Relaxed structures: MnInAl2

In MnInAl2, every Mn atom was replaced by Fe or Re. Each began in the structure of MnInAl2, and the atoms and the lattice relaxed within its symmetry.

MnInAl2 (I4/mmm), spin-polarized, relaxed in r2SCAN-L (VASP):
{"group": "I4/mmm", "cell": {"a": 3.964, "c": 8.144}, "sites": [["Al", "4d", 0, 0.5, 0.25], ["In", "2b", 0, 0, 0.5], ["Mn", "2a", 0, 0, 0]]}

FeInAl2 (I4/mmm), spin-polarized, relaxed in r2SCAN (VASP) (doubtful):
{"group": "I4/mmm", "cell": {"a": 3.976, "c": 8.272}, "sites": [["Al", "4d", 0, 0.5, 0.25], ["Fe", "2a", 0, 0, 0], ["In", "2b", 0, 0, 0.5]]}

FeInAl2 (I4/mmm), spin-polarized, relaxed in HSE06 (our DFT code) (doubtful):
{"group": "I4/mmm", "cell": {"a": 4.026, "c": 8.313}, "sites": [["Al", "4d", 0, 0.5, 0.25], ["Fe", "2a", 0, 0, 0], ["In", "2b", 0, 0, 0.5]]}

ReInAl2 (I4/mmm), unstable to distortion according to a learned potential, relaxed in r2SCAN (VASP):
{"group": "I4/mmm", "cell": {"a": 4.027, "c": 7.941}, "sites": [["Al", "4d", 0, 0.5, 0.25], ["In", "2b", 0, 0, 0.5], ["Re", "2a", 0, 0, 0]]}

ReInAl2 (I4/mmm), unstable to distortion according to a learned potential, relaxed in r2SCAN-L (VASP):
{"group": "I4/mmm", "cell": {"a": 4.03, "c": 7.963}, "sites": [["Al", "4d", 0, 0.5, 0.25], ["In", "2b", 0, 0, 0.5], ["Re", "2a", 0, 0, 0]]}

ReInAl2 (I4/mmm), unstable to distortion according to a learned potential, relaxed in HSE06 (our DFT code):
{"group": "I4/mmm", "cell": {"a": 4.013, "c": 7.963}, "sites": [["Al", "4d", 0, 0.5, 0.25], ["In", "2b", 0, 0, 0.5], ["Re", "2a", 0, 0, 0]]}

ReInAl2 (I4/mmm), held on the lattice of MnInAl2, relaxed in PBEsol (our DFT code):
{"group": "I4/mmm", "cell": {"a": 3.901, "c": 8.209}, "sites": [["Al", "4d", 0, 0.5, 0.25], ["In", "2b", 0, 0, 0.5], ["Re", "2a", 0, 0, 0]]}

ReInAl2 (I4/mmm), held on the lattice of MnInAl2, relaxed in r2SCAN (VASP):
{"group": "I4/mmm", "cell": {"a": 4.005, "c": 8.509}, "sites": [["Al", "4d", 0, 0.5, 0.25], ["In", "2b", 0, 0, 0.5], ["Re", "2a", 0, 0, 0]]}

ReInAl2 (I4/mmm), held on the lattice of MnInAl2, relaxed in r2SCAN-L (VASP):
{"group": "I4/mmm", "cell": {"a": 3.948, "c": 8.202}, "sites": [["Al", "4d", 0, 0.5, 0.25], ["In", "2b", 0, 0, 0.5], ["Re", "2a", 0, 0, 0]]}

ReInAl2 (I4/mmm), held on the lattice of MnInAl2, relaxed in HSE06 (our DFT code):
{"group": "I4/mmm", "cell": {"a": 4.107, "c": 8.673}, "sites": [["Al", "4d", 0, 0.5, 0.25], ["In", "2b", 0, 0, 0.5], ["Re", "2a", 0, 0, 0]]}
